Relaxed structures: Se2S

Biaxial strain was applied to Se2S in the (010) plane. Positive strain is tensile. Indices refer to the conventional cell of the ordered crystal (C2). On the hexagonal axes of the simpler crystal in which S and Se aren't told apart, (010) is of the type {11-20}. The atoms and the rest of the lattice relaxed, so that the only stress is the imposed one.

Se2S (C2), relaxed in rev-vdW-DF2 (Quantum ESPRESSO) (doubtful: two programs disagree under rev-vdW-DF2):
{"group": "C2", "cell": {"a": 7.02, "b": 4.313, "c": 4.922, "beta": 91.16}, "sites": [["S", "2a", 0, 0.6922, 0], ["Se", "4c", 0.1218, 0.0155, 0.3265]]}

Se2S (C2), -1.2% biaxial strain in the (010) plane, relaxed in r2SCAN+D3(BJ) (VASP) (doubtful: two programs disagree under rev-vdW-DF2):
{"group": "C2", "cell": {"a": 7.242, "b": 4.539, "c": 4.75, "beta": 90.64}, "sites": [["S", "2a", 0, 0.7059, 0], ["Se", "4c", 0.116, 0.0086, 0.3249]]}

Se2S (C2), -1.2% biaxial strain in the (010) plane, relaxed in rev-vdW-DF2 (Quantum ESPRESSO) (doubtful: two programs disagree under rev-vdW-DF2):
{"group": "C2", "cell": {"a": 6.935, "b": 4.38, "c": 4.863, "beta": 91.16}, "sites": [["S", "2a", 0, 0.6929, 0], ["Se", "4c", 0.1239, 0.0151, 0.326]]}

Se2S (C2), +1.2% biaxial strain in the (010) plane, relaxed in r2SCAN+D3(BJ) (VASP) (doubtful: two programs disagree under rev-vdW-DF2):
{"group": "C2", "cell": {"a": 7.418, "b": 4.402, "c": 4.865, "beta": 90.64}, "sites": [["S", "2a", 0, 0.7044, 0], ["Se", "4c", 0.1122, 0.0093, 0.3258]]}

Se2S (C2), +1.2% biaxial strain in the (010) plane, relaxed in rev-vdW-DF2 (Quantum ESPRESSO) (doubtful: two programs disagree under rev-vdW-DF2):
{"group": "C2", "cell": {"a": 7.104, "b": 4.25, "c": 4.981, "beta": 91.16}, "sites": [["S", "2a", 0, 0.6916, 0], ["Se", "4c", 0.1197, 0.0158, 0.3271]]}

Se2S (C2), +2.4% biaxial strain in the (010) plane, relaxed in r2SCAN+D3(BJ) (VASP) (doubtful: two programs disagree under rev-vdW-DF2):
{"group": "C2", "cell": {"a": 7.506, "b": 4.337, "c": 4.923, "beta": 90.64}, "sites": [["S", "2a", 0, 0.7038, 0], ["Se", "4c", 0.1104, 0.0097, 0.3263]]}

Se2S (C2), +2.4% biaxial strain in the (010) plane, relaxed in rev-vdW-DF2 (Quantum ESPRESSO) (doubtful: two programs disagree under rev-vdW-DF2):
{"group": "C2", "cell": {"a": 7.188, "b": 4.191, "c": 5.04, "beta": 91.16}, "sites": [["S", "2a", 0, 0.6912, 0], ["Se", "4c", 0.1177, 0.016, 0.3277]]}

Se2S (C2), +2.4% biaxial strain in the (010) plane, other dimensions held, relaxed in r2SCAN+D3(BJ) (VASP) (doubtful: two programs disagree under rev-vdW-DF2):
{"group": "C2", "cell": {"a": 7.506, "b": 4.471, "c": 4.923, "beta": 90.64}, "sites": [["S", "2a", 0, 0.7092, 0], ["Se", "4c", 0.1099, 0.0069, 0.3257]]}

Se2S (C2), +2.4% biaxial strain in the (010) plane, other dimensions held, relaxed in rev-vdW-DF2 (Quantum ESPRESSO) (doubtful: two programs disagree under rev-vdW-DF2):
{"group": "C2", "cell": {"a": 7.188, "b": 4.313, "c": 5.04, "beta": 91.16}, "sites": [["S", "2a", 0, 0.6971, 0], ["Se", "4c", 0.1171, 0.013, 0.327]]}
